Relaxed structures: FeZn13

The amount of Ga in FeZn13 was varied, by putting it in place of one Zn atom (site 1 of 5) in cells of 28 and 14 atoms. In each cell the atoms and the lattice relaxed.

Ga substituting for Zn (site 1 of 5) in FeZn13 (C2/m), 3.85% Ga, relaxed in r2SCAN:
{"group": "C2/m", "cell": {"a": 13.163, "b": 7.573, "c": 9.868, "beta": 127.44}, "sites": [["Fe", "4i", 0, 0, 0.7559], ["Ga", "2a", 0, 0, 0], ["Zn", "2c", 0, 0, 0.5], ["Zn", "4i", 0.1138, 0.5, 0.1453], ["Zn", "4i", 0.114, 0.5, 0.645], ["Zn", "4i", 0.2218, 0, 0.5363], ["Zn", "4i", 0.2256, 0, 0.0369], ["Zn", "8j", 0.0744, 0.2863, 0.4198], ["Zn", "8j", 0.0772, 0.2935, 0.9181], ["Zn", "8j", 0.1758, 0.1799, 0.7757], ["Zn", "8j", 0.179, 0.1841, 0.2815]]}

Ga substituting for Zn (site 1 of 5) in FeZn13 (C2/m), 3.85% Ga, relaxed in PBEsol:
{"group": "C2/m", "cell": {"a": 13.146, "b": 7.48, "c": 9.861, "beta": 127.42}, "sites": [["Fe", "4i", 0, 0, 0.2442], ["Ga", "2a", 0, 0, 0], ["Zn", "2c", 0, 0, 0.5], ["Zn", "4i", 0.1134, 0.5, 0.1472], ["Zn", "4i", 0.1136, 0.5, 0.6462], ["Zn", "4i", 0.2201, 0, 0.5356], ["Zn", "4i", 0.224, 0, 0.0366], ["Zn", "8j", 0.075, 0.2908, 0.4177], ["Zn", "8j", 0.0779, 0.2974, 0.9172], ["Zn", "8j", 0.1759, 0.1791, 0.7755], ["Zn", "8j", 0.1796, 0.1829, 0.2814]]}

Ga substituting for Zn (site 1 of 5) in FeZn13 (C2/m), 7.69% Ga, relaxed in r2SCAN:
{"group": "C2/m", "cell": {"a": 10.568, "b": 7.678, "c": 4.906, "beta": 100.34}, "sites": [["Fe", "2c", 0, 0, 0.5], ["Ga", "2a", 0, 0, 0], ["Zn", "4i", 0.1142, 0.5, 0.9397], ["Zn", "4i", 0.2282, 0, 0.3834], ["Zn", "8j", 0.0757, 0.2878, 0.3114], ["Zn", "8j", 0.1781, 0.1847, 0.7958]]}

Ga substituting for Zn (site 1 of 5) in FeZn13 (C2/m), 7.69% Ga, relaxed in PBEsol:
{"group": "C2/m", "cell": {"a": 10.582, "b": 7.568, "c": 4.899, "beta": 100.38}, "sites": [["Fe", "2c", 0, 0, 0.5], ["Ga", "2a", 0, 0, 0], ["Zn", "4i", 0.1134, 0.5, 0.9341], ["Zn", "4i", 0.2252, 0, 0.3781], ["Zn", "8j", 0.0765, 0.293, 0.3167], ["Zn", "8j", 0.1789, 0.1829, 0.7971]]}
